Relaxed structures: GaAl3As4

In GaAl3As4, one Ga atom in 4 was replaced by Mg or Si. All runs used one cell of 32 atoms, in which the atoms and the lattice relaxed.

Mg substituting for Ga in GaAl3As4 (P1), 1 in 4, relaxed in PBEsol (VASP):
32
Lattice="5.4857 -2.0141 6.8754 6.6886 6.0433 0.0131 -7.8827 2.0051 6.84" pbc="T T T"
As 0.594 2.009 1.281
Al 3.025 1.991 1.695
As 3.624 3.988 3.01
Al -0.63 2.001 3.431
Al 6.046 4.024 3.452
As -0.085 -0.008 4.686
As 6.707 2.016 4.734
As 0.023 4.017 4.71
Mg 2.43 -0.003 5.144
Ga -4.248 2.008 5.126
Ga 2.447 4.02 5.169
As -3.626 4.017 6.396
As 3.042 6.045 6.424
As 3.099 2.083 6.483
As 9.775 3.96 6.508
Al 5.499 2.041 6.893
Al -1.198 4.024 6.853
Al 5.47 6.04 6.855
Al -1.194 8.016 6.876
As -0.562 2.01 8.12
As 6.128 4.051 8.169
As -0.571 6.014 8.166
Al 1.856 2.048 8.579
Al 8.55 4.009 8.617
Al 1.854 6.035 8.58
As -4.165 2.007 9.757
As 2.438 0.02 9.852
As 2.471 4.039 9.893
Al -1.78 2.013 10.263
Al 4.904 4.025 10.309
As -1.186 0.001 11.579
Ga 1.246 4.026 12.028

Si substituting for Ga in GaAl3As4 (P1), 1 in 4, relaxed in PBEsol (VASP):
32
Lattice="5.4344 -2.0027 6.8144 6.6595 6.0093 -0.0135 -7.8801 1.9986 6.8373" pbc="T T T"
As 0.613 2.005 1.286
Al 3.027 2.033 1.721
As 3.653 4.043 2.979
Al -0.592 2.014 3.416
Al 6.072 4.003 3.393
As 0.046 0.001 4.714
As 6.652 2.005 4.676
As -0.014 4.01 4.698
Si 2.414 -0.004 5.11
Ga -4.243 2 5.133
Ga 2.4 4.019 5.091
As 9.663 4.042 6.344
As 2.999 1.96 6.359
As -3.645 4.005 6.422
As 3.025 6.004 6.406
Al 5.444 -1.978 6.798
Al -1.217 -0.005 6.846
Al 5.44 1.979 6.798
Al -1.228 4 6.828
As -0.638 1.999 8.117
As 6.019 3.986 8.085
As -0.636 6.019 8.086
Al 1.782 1.963 8.526
Al 8.438 4.028 8.503
Al 1.779 5.995 8.526
As 2.421 -0.016 9.824
As 2.405 3.986 9.778
As -4.273 2.001 9.862
Al 4.818 4.001 10.222
Al -1.828 1.994 10.259
As -1.222 -0.012 11.514
Ga 1.187 3.986 11.907
